Relaxed structures from a DFT study of K on Ge's site in GeTe (R3m)

They can include metastable forms and reference structures, such as a clean host or a free molecule. Learned potentials proposed many of the starting structures, and made any amorphous part.

A periodic cell (Ge24KTe25, charge -1), relaxed in r2SCAN+rVV10 with forces of up to 0.17 eV/Å left:
50
Lattice="0 0 -10.8076 10.4285 6.0209 -3.6025 0 -12.0418 -3.6025" pbc="T T T"
Ge 8.283 -4.859 -14.476
Ge 10.386 -1.211 -14.495
Ge 2.038 -8.427 -14.356
Ge 8.284 2.394 -14.376
Te 4.152 -2.374 -12.986
Te 8.345 -2.388 -12.966
Te 2.137 -5.981 -12.922
Te 6.236 -6.014 -12.927
Te 6.263 1.199 -12.936
Te 0.043 -9.471 -12.769
Te 8.224 4.745 -12.752
Ge 10.425 -3.616 -10.973
Ge 4.184 -7.264 -10.879
Ge 6.205 -3.6 -10.917
Ge 8.334 -0.029 -10.878
Ge 6.271 3.617 -10.913
Ge 10.365 3.58 -10.876
Ge 2.084 -3.605 -10.794
Ge 4.153 -0.049 -10.753
Te 8.302 -4.756 -9.508
Te 2.123 -8.398 -9.335
Te 0.035 -4.755 -9.288
Te 4.208 -4.828 -9.335
Te 6.322 -1.184 -9.318
Te 4.149 2.392 -9.274
Te 8.342 2.385 -9.326
Te 2.256 -1.257 -9.166
Ge 8.337 4.81 -7.37
Ge 2.061 -6.049 -7.279
Ge 4.147 -2.448 -7.292
Ge 10.415 1.147 -7.316
Ge 2.116 1.217 -7.275
Ge 6.235 1.226 -7.278
Ge 6.217 -6.068 -7.173
Ge 8.352 -2.42 -7.186
Te 0.026 -7.263 -5.779
Te 2.107 -3.627 -5.761
Te 0.015 0.005 -5.759
Te 4.173 -7.223 -5.729
Te 6.33 -3.62 -5.682
Te 4.223 0.01 -5.731
Te 8.353 0.037 -5.73
Te 6.324 3.646 -5.741
K 10.418 6.007 -3.9
Ge 2.082 -1.209 -3.769
Ge 4.177 2.41 -3.76
Ge 4.143 -4.818 -3.674
Ge 6.221 -1.221 -3.675
Te 0.033 -2.479 -2.307
Te 2.146 1.237 -2.268

A periodic cell (Ge49KTe50, charge -1), relaxed in r2SCAN+rVV10:
100
Lattice="10.4285 -6.0209 -7.205 0 12.0418 -7.205 10.4285 6.0209 7.205" pbc="T T T"
Ge 10.425 3.546 -10.777
Ge 8.322 7.12 -10.796
Ge 12.534 7.115 -10.794
Te 10.421 -1.159 -9.311
Te 8.326 2.455 -9.299
Te 12.516 2.456 -9.301
Te 10.42 6.048 -9.317
Te 6.238 6.055 -9.295
Te 14.609 6.055 -9.29
Te 4.146 9.688 -9.319
Te 8.322 9.668 -9.315
Te 12.521 9.666 -9.313
Te 16.69 9.685 -9.319
Ge 10.427 1.155 -7.181
Ge 8.362 4.768 -7.212
Ge 12.49 4.766 -7.214
Ge 6.271 8.366 -7.186
Ge 10.426 8.355 -7.199
Ge 14.582 8.364 -7.181
Ge 8.347 11.956 -7.211
Ge 12.51 11.952 -7.211
Ge 8.373 -2.415 -7.118
Ge 12.482 -2.415 -7.122
Ge 2.119 8.406 -7.126
Ge 18.739 8.409 -7.126
Ge 4.165 11.936 -7.101
Ge 16.692 11.935 -7.101
Te 8.328 0.085 -5.696
Te 12.518 0.085 -5.698
Te 6.264 3.678 -5.73
Te 10.422 3.67 -5.714
Te 14.579 3.675 -5.73
Te 4.183 7.254 -5.706
Te 8.34 7.261 -5.712
Te 12.499 7.259 -5.71
Te 16.666 7.257 -5.708
Te 10.424 10.827 -5.745
Te 6.283 10.869 -5.687
Te 14.566 10.867 -5.685
Te 10.421 -3.391 -5.565
Te 2.2 10.817 -5.537
Te 18.65 10.822 -5.541
Ge 4.255 2.392 -3.681
Ge 16.606 2.387 -3.679
Ge 6.253 -1.272 -3.569
Ge 10.428 -1.252 -3.576
Ge 14.599 -1.272 -3.571
Ge 2.08 5.966 -3.568
Ge 18.776 5.967 -3.566
Ge 4.133 9.599 -3.624
Ge 16.723 9.596 -3.623
Ge 10.43 13.126 -3.646
Ge 6.264 13.189 -3.574
Ge 14.591 13.192 -3.574
Ge 8.35 2.364 -3.534
Ge 12.505 2.364 -3.534
Ge 6.258 6.001 -3.536
Ge 10.428 5.974 -3.542
Ge 14.603 6.002 -3.536
Ge 8.332 9.572 -3.531
Ge 12.528 9.572 -3.532
Te 2.167 1.298 -2.264
Te 10.416 15.589 -2.302
Te 18.678 1.291 -2.249
Te 6.25 1.268 -2.097
Te 14.594 1.267 -2.101
Te 4.169 4.876 -2.102
Te 8.334 4.879 -2.075
Te 12.513 4.879 -2.075
Te 16.673 4.872 -2.104
Te 10.426 8.477 -2.065
Te 14.581 8.47 -2.051
Te 8.34 12.093 -2.103
Te 12.504 12.092 -2.102
Te 10.422 1.313 -2.049
Te 6.269 8.468 -2.048
Ge 6.232 3.541 0.015
Ge 10.428 3.549 0.023
Ge 14.626 3.537 0.019
Ge 4.175 7.198 -0.003
Ge 8.32 7.189 0.013
Ge 12.531 7.186 0.019
Ge 16.68 7.194 -0.001
Ge 6.246 10.761 -0.002
Ge 10.427 10.791 0.025
Ge 14.611 10.764 -0.001
Te 8.314 2.436 1.48
Te 12.529 2.434 1.479
Te 4.152 2.46 1.521
Te 16.697 2.456 1.523
Te 6.232 6.084 1.499
Te 10.42 6.09 1.497
Te 14.611 6.081 1.501
Te 8.336 9.699 1.505
Te 12.505 9.7 1.504
Te 10.422 13.306 1.508
Ge 8.318 4.752 3.532
Ge 12.53 4.752 3.529
Ge 10.424 8.365 3.545
K 10.43 6.049 6.925

A periodic cell (Ge49KTe50, charge -1), relaxed in r2SCAN+rVV10:
100
Lattice="10.4285 -6.0209 -7.205 0 12.0418 -7.205 10.4285 6.0209 7.205" pbc="T T T"
Ge 10.425 3.597 -10.779
Ge 8.337 7.215 -10.779
Ge 12.515 7.215 -10.778
Te 10.427 -1.223 -9.319
Te 8.339 2.399 -9.312
Te 12.511 2.4 -9.312
Te 6.247 6.016 -9.311
Te 10.426 6.017 -9.319
Te 14.605 6.014 -9.311
Te 4.157 9.636 -9.321
Te 8.335 9.635 -9.311
Te 12.514 9.636 -9.311
Te 16.692 9.636 -9.323
Ge 6.251 1.221 -7.194
Ge 10.424 1.216 -7.181
Ge 14.599 1.221 -7.193
Ge 4.181 4.804 -7.195
Ge 8.354 4.82 -7.196
Ge 12.497 4.82 -7.197
Ge 16.666 4.803 -7.194
Ge 6.263 8.416 -7.18
Ge 10.425 8.399 -7.195
Ge 14.586 8.416 -7.182
Ge 8.356 12.019 -7.197
Ge 12.492 12.022 -7.198
Ge 8.378 -2.381 -7.113
Ge 12.474 -2.381 -7.113
Ge 18.726 8.449 -7.115
Ge 2.121 8.451 -7.114
Ge 4.171 11.994 -7.115
Ge 16.677 11.994 -7.115
Te 8.334 0.037 -5.701
Te 12.515 0.038 -5.701
Te 6.279 3.63 -5.732
Te 10.426 3.62 -5.722
Te 14.571 3.631 -5.731
Te 4.194 7.205 -5.702
Te 8.348 7.217 -5.718
Te 12.504 7.217 -5.719
Te 16.654 7.205 -5.7
Te 6.285 10.819 -5.701
Te 10.426 10.8 -5.74
Te 14.563 10.819 -5.704
Te 10.427 -3.449 -5.552
Te 2.221 10.762 -5.553
Te 18.629 10.761 -5.553
Ge 6.251 -1.207 -3.564
Ge 10.424 -1.229 -3.606
Ge 14.596 -1.207 -3.566
Ge 4.239 2.446 -3.648
Ge 16.611 2.446 -3.65
Ge 2.079 6.011 -3.566
Ge 18.772 6.009 -3.565
Ge 4.151 9.637 -3.61
Ge 16.7 9.638 -3.611
Ge 6.249 13.246 -3.569
Ge 10.425 13.162 -3.647
Ge 14.6 13.244 -3.568
Ge 8.355 2.411 -3.539
Ge 12.494 2.411 -3.538
Ge 6.257 6.036 -3.54
Ge 10.426 6.031 -3.546
Ge 14.592 6.036 -3.538
Ge 8.331 9.622 -3.542
Ge 12.519 9.62 -3.54
Te 2.169 1.249 -2.257
Te 18.681 1.249 -2.259
Te 10.426 15.555 -2.262
Te 6.264 1.21 -2.107
Te 10.425 1.244 -2.055
Te 14.586 1.211 -2.106
Te 4.175 4.821 -2.106
Te 8.343 4.824 -2.082
Te 12.508 4.824 -2.08
Te 16.674 4.819 -2.105
Te 6.285 8.414 -2.063
Te 10.424 8.429 -2.08
Te 14.566 8.414 -2.063
Te 8.338 12.032 -2.109
Te 12.511 12.033 -2.109
Ge 6.242 3.598 0.03
Ge 10.425 3.583 0.009
Ge 14.609 3.598 0.029
Ge 8.328 7.23 0.018
Ge 12.522 7.232 0.019
Ge 10.423 10.857 0.029
Te 4.159 2.404 1.512
Te 8.339 2.389 1.481
Te 12.513 2.392 1.482
Te 16.691 2.404 1.513
Te 6.244 6.022 1.488
Te 10.424 6.016 1.488
Te 14.608 6.022 1.488
Te 8.333 9.646 1.488
Te 12.515 9.648 1.487
Te 10.425 13.261 1.51
Ge 8.331 4.804 3.548
Ge 10.426 8.424 3.548
Ge 12.52 4.806 3.55
K 10.425 6.026 6.933

A periodic cell (Ge24KTe25, charge -1), relaxed in HSE06:
50
Lattice="0 0 -10.8076 10.4285 6.0209 -3.6025 0 -12.0418 -3.6025" pbc="T T T"
Ge 8.284 -4.856 -14.466
Ge 10.39 -1.211 -14.488
Ge 8.289 2.394 -14.368
Ge 2.044 -8.422 -14.347
Te 4.146 -2.372 -12.999
Te 8.346 -2.394 -12.975
Te 2.136 -5.981 -12.927
Te 6.237 -6.014 -12.939
Te 6.262 1.198 -12.945
Te 0.042 -9.451 -12.76
Te 8.207 4.735 -12.75
Ge 10.423 -3.625 -10.968
Ge 4.183 -7.265 -10.868
Ge 6.191 -3.591 -10.918
Ge 8.337 -0.03 -10.871
Ge 6.267 3.615 -10.903
Ge 10.368 3.576 -10.864
Ge 2.091 -3.607 -10.78
Ge 4.161 -0.046 -10.744
Te 8.28 -4.748 -9.537
Te 2.122 -8.397 -9.341
Te 0.035 -4.751 -9.285
Te 4.205 -4.828 -9.342
Te 6.32 -1.185 -9.324
Te 4.146 2.391 -9.273
Te 8.341 2.383 -9.336
Te 2.268 -1.264 -9.157
Ge 8.343 4.813 -7.369
Ge 2.054 -6.042 -7.269
Ge 4.149 -2.444 -7.284
Ge 10.418 1.13 -7.317
Ge 2.12 1.22 -7.264
Ge 6.232 1.228 -7.265
Ge 6.221 -6.065 -7.162
Ge 8.353 -2.414 -7.177
Te 0.021 -7.27 -5.794
Te 2.104 -3.621 -5.771
Te 0.016 0.006 -5.768
Te 6.326 3.649 -5.757
Te 4.17 -7.223 -5.741
Te 6.335 -3.62 -5.682
Te 4.221 0.01 -5.74
Te 8.353 0.029 -5.74
K 10.414 6.008 -3.873
Ge 2.076 -1.209 -3.764
Ge 4.19 2.415 -3.756
Ge 4.146 -4.813 -3.666
Ge 6.226 -1.225 -3.666
Te 0.031 -2.503 -2.334
Te 2.16 1.243 -2.29

A periodic cell (Ge24KTe25, net moment 1 μB), relaxed in HSE06:
50
Lattice="0 0 -10.8076 10.4285 6.0209 -3.6025 0 -12.0418 -3.6025" pbc="T T T"
Ge 8.296 -4.855 -14.458
Ge 10.386 -1.206 -14.47
Ge 2.038 -8.422 -14.365
Ge 8.278 2.381 -14.355
Te 4.148 -2.374 -13.003
Te 8.338 -2.389 -12.973
Te 2.134 -5.996 -12.938
Te 6.238 -6.026 -12.935
Te 6.256 1.185 -12.933
Te 0.01 -9.418 -12.76
Te 8.167 4.704 -12.706
Ge 4.2 -7.259 -10.891
Ge 6.216 -3.594 -10.93
Ge 8.337 -0.033 -10.874
Ge 6.252 3.602 -10.875
Ge 10.377 3.58 -10.855
Ge 2.091 -3.633 -10.771
Ge 4.163 -0.058 -10.762
Te 8.309 -4.751 -9.537
Te 2.136 -8.422 -9.362
Te 4.238 -4.839 -9.363
Te 0.027 -4.746 -9.273
Te 6.311 -1.189 -9.334
Te 4.112 2.365 -9.253
Te 8.337 2.383 -9.331
Te 2.287 -1.318 -9.157
Ge 0.005 -9.639 -7.382
Ge 8.349 4.814 -7.376
Ge 2.051 -6.059 -7.264
Ge 4.156 -2.458 -7.266
Ge 2.109 1.211 -7.276
Ge 6.252 1.234 -7.287
Ge 8.338 -2.409 -7.17
Ge 6.21 -6.077 -7.148
Te 0.027 -7.275 -5.798
Te 2.107 -3.639 -5.769
Te 0.017 0 -5.759
Te 4.21 0.025 -5.761
Te 8.367 0.053 -5.76
Te 6.326 3.644 -5.775
Te 4.162 -7.232 -5.727
Te 6.343 -3.638 -5.67
K 10.4 5.995 -3.857
Ge 2.09 -1.209 -3.781
Ge 0.003 -4.873 -3.727
Ge 4.145 -4.817 -3.671
Ge 6.211 -1.227 -3.662
Ge 4.182 2.406 -3.745
Te 0.046 -2.482 -2.332
Te 2.135 1.224 -2.301

A periodic cell (Ge24KTe25, charge -1), relaxed in DD-RSH-CAM:
50
Lattice="0 0 -10.8076 10.4285 6.0209 -3.6025 0 -12.0418 -3.6025" pbc="T T T"
Ge 8.287 -4.858 -14.477
Ge 10.387 -1.204 -14.494
Ge 2.04 -8.426 -14.37
Te 4.145 -2.369 -12.986
Te 8.348 -2.395 -12.956
Te 2.131 -5.987 -12.911
Te 6.24 -6.015 -12.919
Te 6.262 1.204 -12.929
Te 0.038 -9.454 -12.747
Te 8.217 4.741 -12.734
Ge 10.424 -3.633 -10.968
Ge 4.181 -7.263 -10.884
Ge 6.185 -3.586 -10.938
Ge 8.331 -0.028 -10.885
Ge 6.265 3.614 -10.913
Ge 10.365 3.578 -10.875
Ge 2.086 -3.607 -10.805
Ge 4.157 -0.046 -10.766
Te 8.255 -4.732 -9.528
Te 2.119 -8.398 -9.322
Te 0.034 -4.751 -9.274
Te 4.207 -4.827 -9.328
Te 6.316 -1.187 -9.309
Te 4.147 2.393 -9.264
Te 8.342 2.386 -9.315
Te 2.262 -1.263 -9.143
Ge 8.353 4.819 -7.37
Ge 2.059 -6.041 -7.281
Ge 4.156 -2.453 -7.291
Ge 10.42 1.121 -7.338
Ge 2.119 1.222 -7.279
Ge 6.234 1.227 -7.279
Ge 6.217 -6.063 -7.184
Ge 8.352 -2.421 -7.205
Te 0.022 -7.272 -5.784
Te 2.103 -3.616 -5.754
Te 0.019 0.006 -5.752
Te 4.175 -7.227 -5.726
Te 6.336 -3.619 -5.669
Te 4.216 0.007 -5.724
Te 8.359 0.025 -5.726
Te 6.331 3.655 -5.744
K 10.412 6.007 -3.869
Ge 2.071 -1.205 -3.766
Ge 4.199 2.419 -3.782
Ge 4.142 -4.817 -3.681
Ge 6.228 -1.22 -3.679
Ge 8.286 2.389 -3.584
Te 0.032 -2.531 -2.325
Te 2.185 1.256 -2.283

A periodic cell (Ge24KTe25, net moment 1 μB), relaxed in DD-RSH-CAM:
50
Lattice="0 0 -10.8076 10.4285 6.0209 -3.6025 0 -12.0418 -3.6025" pbc="T T T"
Ge 8.294 -4.852 -14.469
Ge 10.385 -1.203 -14.485
Ge 8.28 2.378 -14.374
Te 4.145 -2.372 -12.99
Te 8.339 -2.386 -12.957
Te 2.136 -5.999 -12.924
Te 6.236 -6.028 -12.916
Te 6.256 1.187 -12.919
Te 0.009 -9.437 -12.748
Te 8.187 4.716 -12.698
Ge 4.2 -7.259 -10.904
Ge 6.214 -3.591 -10.945
Ge 8.337 -0.031 -10.888
Ge 6.254 3.603 -10.892
Ge 10.378 3.577 -10.866
Ge 2.085 -3.631 -10.791
Ge 4.158 -0.059 -10.782
Te 8.303 -4.746 -9.524
Te 4.235 -4.839 -9.35
Te 2.133 -8.419 -9.345
Te 0.028 -4.749 -9.261
Te 6.31 -1.186 -9.32
Te 8.334 2.382 -9.312
Te 4.116 2.367 -9.244
Te 2.269 -1.309 -9.146
Ge 0.006 -9.642 -7.39
Ge 8.353 4.816 -7.383
Ge 2.052 -6.059 -7.277
Ge 4.159 -2.46 -7.28
Ge 2.114 1.213 -7.285
Ge 6.251 1.234 -7.301
Ge 6.208 -6.074 -7.168
Ge 8.337 -2.415 -7.19
Te 0.027 -7.278 -5.786
Te 2.111 -3.64 -5.753
Te 6.329 3.645 -5.758
Te 4.163 -7.232 -5.714
Te 6.34 -3.636 -5.658
Te 0.018 0.001 -5.746
Te 4.211 0.021 -5.743
Te 8.366 0.05 -5.747
Ge 2.087 -1.206 -3.789
Ge 4.184 2.407 -3.763
K 10.4 5.995 -3.85
Ge 0.004 -4.876 -3.741
Ge 4.147 -4.819 -3.685
Ge 6.212 -1.226 -3.675
Ge 2.035 -8.426 -3.577
Te 0.048 -2.49 -2.32
Te 2.142 1.227 -2.288
